Relaxed structures: CdGeAs2

In CdGeAs2, one Ge atom in 8 was replaced by Ru or Ir. All runs used one cell of 32 atoms, in which the atoms and the lattice relaxed.

CdGeAs2 (I-42d), relaxed in HISS:
{"group": "I-42d", "cell": {"a": 5.943, "c": 11.24}, "sites": [["As", "8d", 0.2198, 0.25, 0.625], ["Cd", "4a", 0, 0, 0], ["Ge", "4b", 0, 0, 0.5]]}

Ru substituting for Ge in CdGeAs2 (I-42d), 1 in 8, relaxed in r2SCAN:
{"group": "I-4", "cell": {"a": 8.442, "c": 22.548}, "sites": [["As", "8g", 0.012, 0.236, 0.0628], ["As", "8g", 0.0146, 0.2356, 0.5626], ["As", "8g", 0.015, 0.7362, 0.3123], ["As", "8g", 0.0159, 0.7269, 0.8102], ["Cd", "4e", 0, 0, 0.2489], ["Cd", "4f", 0, 0.5, 0.5004], ["Cd", "8g", 0.2481, 0.2515, 0.8741], ["Ge", "2a", 0, 0, 0], ["Ge", "2b", 0, 0, 0.5], ["Ge", "2c", 0, 0.5, 0.25], ["Ge", "8g", 0.2483, 0.7507, 0.875], ["Ru", "2d", 0, 0.5, 0.75]]}

Ru substituting for Ge in CdGeAs2 (I-42d), 1 in 8, relaxed in PBEsol:
{"group": "I-4", "cell": {"a": 8.393, "c": 22.526}, "sites": [["As", "8g", 0.0108, 0.2379, 0.0627], ["As", "8g", 0.0129, 0.2372, 0.5627], ["As", "8g", 0.0132, 0.7268, 0.8098], ["As", "8g", 0.0138, 0.7381, 0.3122], ["Cd", "4e", 0, 0, 0.2485], ["Cd", "4f", 0, 0.5, 0.5006], ["Cd", "8g", 0.2488, 0.2508, 0.8742], ["Ge", "2a", 0, 0, 0], ["Ge", "2b", 0, 0, 0.5], ["Ge", "2c", 0, 0.5, 0.25], ["Ge", "8g", 0.2473, 0.7505, 0.8747], ["Ru", "2d", 0, 0.5, 0.75]]}

Ru substituting for Ge in CdGeAs2 (I-42d), 1 in 8, relaxed in HISS:
{"group": "I-4", "cell": {"a": 8.382, "c": 22.476}, "sites": [["As", "8g", 0.0136, 0.2352, 0.0627], ["As", "8g", 0.0148, 0.2348, 0.5625], ["As", "8g", 0.0151, 0.7354, 0.3123], ["As", "8g", 0.0176, 0.7278, 0.8108], ["Cd", "4e", 0, 0, 0.2492], ["Cd", "4f", 0, 0.5, 0.5003], ["Cd", "8g", 0.2482, 0.2508, 0.8741], ["Ge", "2a", 0, 0, 0], ["Ge", "2b", 0, 0, 0.5], ["Ge", "2c", 0, 0.5, 0.25], ["Ge", "8g", 0.2495, 0.7501, 0.8751], ["Ru", "2d", 0, 0.5, 0.75]]}

Ir substituting for Ge in CdGeAs2 (I-42d), 1 in 8, relaxed in r2SCAN:
{"group": "I-4", "cell": {"a": 8.467, "c": 22.542}, "sites": [["As", "8g", 0.013, 0.7269, 0.8102], ["As", "8g", 0.0133, 0.2352, 0.0631], ["As", "8g", 0.0148, 0.2362, 0.5624], ["As", "8g", 0.0154, 0.7367, 0.312], ["Cd", "4e", 0, 0, 0.2485], ["Cd", "4f", 0, 0.5, 0.0003], ["Cd", "8g", 0.2488, 0.7508, 0.6251], ["Ge", "2a", 0, 0, 0], ["Ge", "2b", 0, 0, 0.5], ["Ge", "2c", 0, 0.5, 0.25], ["Ge", "8g", 0.2477, 0.7494, 0.8744], ["Ir", "2d", 0, 0.5, 0.75]]}

Ir substituting for Ge in CdGeAs2 (I-42d), 1 in 8, relaxed in PBEsol:
{"group": "I-4", "cell": {"a": 8.416, "c": 22.523}, "sites": [["As", "8g", 0.0103, 0.7273, 0.8101], ["As", "8g", 0.012, 0.2371, 0.063], ["As", "8g", 0.0129, 0.238, 0.5625], ["As", "8g", 0.0144, 0.7387, 0.3118], ["Cd", "4e", 0, 0, 0.248], ["Cd", "4f", 0, 0.5, 0.0002], ["Cd", "8g", 0.2483, 0.2494, 0.3749], ["Ge", "2a", 0, 0, 0], ["Ge", "2b", 0, 0, 0.5], ["Ge", "2c", 0, 0.5, 0.25], ["Ge", "8g", 0.2468, 0.7493, 0.8743], ["Ir", "2d", 0, 0.5, 0.75]]}
